Relaxed structures: MgZn5S4Te2

In MgZn5S4Te2, every Mg atom was replaced by Be or Pb. Each began in the structure of MgZn5S4Te2, and the atoms and the lattice relaxed within its symmetry.

MgZn5S4Te2 (R3), relaxed in HSE06 (VASP):
{"group": "R3", "cell": {"a": 6.982, "c": 19.841}, "sites": [["Mg", "3a", 0, 0, 0.1675], ["S", "3a", 0, 0, 0.0402], ["S", "9b", 0.0095, 0.6719, 0.5421], ["Te", "3a", 0, 0, 0.3767], ["Te", "3a", 0, 0, 0.7074], ["Zn", "3a", 0, 0, 0.5107], ["Zn", "3a", 0, 0, 0.8395], ["Zn", "9b", 0.0019, 0.6941, 0.9939]]}

MgZn5S4Te2 (R3), relaxed in r2SCAN (VASP):
{"group": "R3", "cell": {"a": 6.948, "c": 19.756}, "sites": [["Mg", "3a", 0, 0, 0.1675], ["S", "3a", 0, 0, 0.04], ["S", "9b", 0.0108, 0.6731, 0.5423], ["Te", "3a", 0, 0, 0.3767], ["Te", "3a", 0, 0, 0.7075], ["Zn", "3a", 0, 0, 0.5107], ["Zn", "3a", 0, 0, 0.8395], ["Zn", "9b", 0.0017, 0.6945, 0.9938]]}

MgZn5S4Te2 (R3), relaxed in PBEsol+D3(BJ) (GPAW):
{"group": "R3", "cell": {"a": 6.833, "c": 19.439}, "sites": [["Mg", "3a", 0, 0, 0.168], ["S", "3a", 0, 0, 0.0404], ["S", "9b", 0.0123, 0.675, 0.5421], ["Te", "3a", 0, 0, 0.3768], ["Te", "3a", 0, 0, 0.7074], ["Zn", "3a", 0, 0, 0.5106], ["Zn", "3a", 0, 0, 0.8393], ["Zn", "9b", 0.0017, 0.6945, 0.9937]]}

BeZn5S4Te2 (R3), relaxed in PBEsol (VASP):
{"group": "R3", "cell": {"a": 6.739, "c": 19.147}, "sites": [["Be", "3a", 0, 0, 0.1682], ["S", "3a", 0, 0, 0.0514], ["S", "9b", 0.0304, 0.6789, 0.8724], ["Te", "3a", 0, 0, 0.3822], ["Te", "3a", 0, 0, 0.7], ["Zn", "3a", 0, 0, 0.5167], ["Zn", "3a", 0, 0, 0.8346], ["Zn", "9b", 0.0152, 0.7086, 0.9933]]}

BeZn5S4Te2 (R3), relaxed in r2SCAN (VASP):
{"group": "R3", "cell": {"a": 6.786, "c": 19.282}, "sites": [["Be", "3a", 0, 0, 0.1684], ["S", "3a", 0, 0, 0.0507], ["S", "9b", 0.0302, 0.679, 0.8726], ["Te", "3a", 0, 0, 0.3816], ["Te", "3a", 0, 0, 0.7005], ["Zn", "3a", 0, 0, 0.5156], ["Zn", "3a", 0, 0, 0.8347], ["Zn", "9b", 0.0144, 0.7074, 0.9935]]}

PbZn5S4Te2 (R3), relaxed in PBEsol (VASP):
{"group": "R3", "cell": {"a": 7.12, "c": 19.729}, "sites": [["Pb", "3a", 0, 0, 0.8212], ["S", "3a", 0, 0, 0.9645], ["S", "9b", 0.0001, 0.6091, 0.7893], ["Te", "3a", 0, 0, 0.2907], ["Te", "3a", 0, 0, 0.6322], ["Zn", "3a", 0, 0, 0.1598], ["Zn", "3a", 0, 0, 0.4956], ["Zn", "9b", 0.0119, 0.7009, 0.006]]}

PbZn5S4Te2 (R3), relaxed in r2SCAN (VASP):
{"group": "R3", "cell": {"a": 7.165, "c": 19.899}, "sites": [["Pb", "3a", 0, 0, 0.8227], ["S", "3a", 0, 0, 0.9655], ["S", "9b", 0.058, 0.7246, 0.1224], ["Te", "3a", 0, 0, 0.2901], ["Te", "3a", 0, 0, 0.6319], ["Zn", "3a", 0, 0, 0.1593], ["Zn", "3a", 0, 0, 0.4952], ["Zn", "9b", 0.0124, 0.7003, 0.0061]]}

PbZn5S4Te2 (R3), relaxed in PBEsol+D3(BJ) (GPAW):
{"group": "R3", "cell": {"a": 7.043, "c": 19.449}, "sites": [["Pb", "3a", 0, 0, 0.8186], ["S", "3a", 0, 0, 0.9625], ["S", "9b", 0.0598, 0.7264, 0.1231], ["Te", "3a", 0, 0, 0.2914], ["Te", "3a", 0, 0, 0.6331], ["Zn", "3a", 0, 0, 0.1607], ["Zn", "3a", 0, 0, 0.4969], ["Zn", "9b", 0.0118, 0.7019, 0.0058]]}
